Relaxed structures: Na2Te

A uniaxial stress strained Na2Te along [111]. Positive strain is tensile. The atoms and the rest of the lattice relaxed, so that the only stress is the imposed one.

Na2Te (Fm-3m), relaxed in PBE (Quantum ESPRESSO):
{"group": "Fm-3m", "cell": {"a": 7.34}, "sites": [["Na", "8c", 0.25, 0.25, 0.25], ["Te", "4a", 0, 0, 0]]}

Na2Te (Fm-3m), +0.8% uniaxial strain along [111], relaxed in PBE (Quantum ESPRESSO):
{"group": "R-3m", "cell": {"a": 5.18, "c": 12.815}, "sites": [["Na", "6c", 0, 0, 0.2494], ["Te", "3a", 0, 0, 0]]}

Na2Te (Fm-3m), +1.6% uniaxial strain along [111], relaxed in PBE (Quantum ESPRESSO):
{"group": "R-3m", "cell": {"a": 5.17, "c": 12.916}, "sites": [["Na", "6c", 0, 0, 0.249], ["Te", "3a", 0, 0, 0]]}

Na2Te (Fm-3m), +2.4% uniaxial strain along [111], relaxed in PBE (Quantum ESPRESSO):
{"group": "R-3m", "cell": {"a": 5.161, "c": 13.018}, "sites": [["Na", "6c", 0, 0, 0.2486], ["Te", "3a", 0, 0, 0]]}

Na2Te (Fm-3m), +2.4% uniaxial strain along [111], other dimensions held, relaxed in PBE (Quantum ESPRESSO):
{"group": "R-3m", "cell": {"a": 5.19, "c": 13.018}, "sites": [["Na", "6c", 0, 0, 0.2489], ["Te", "3a", 0, 0, 0]]}
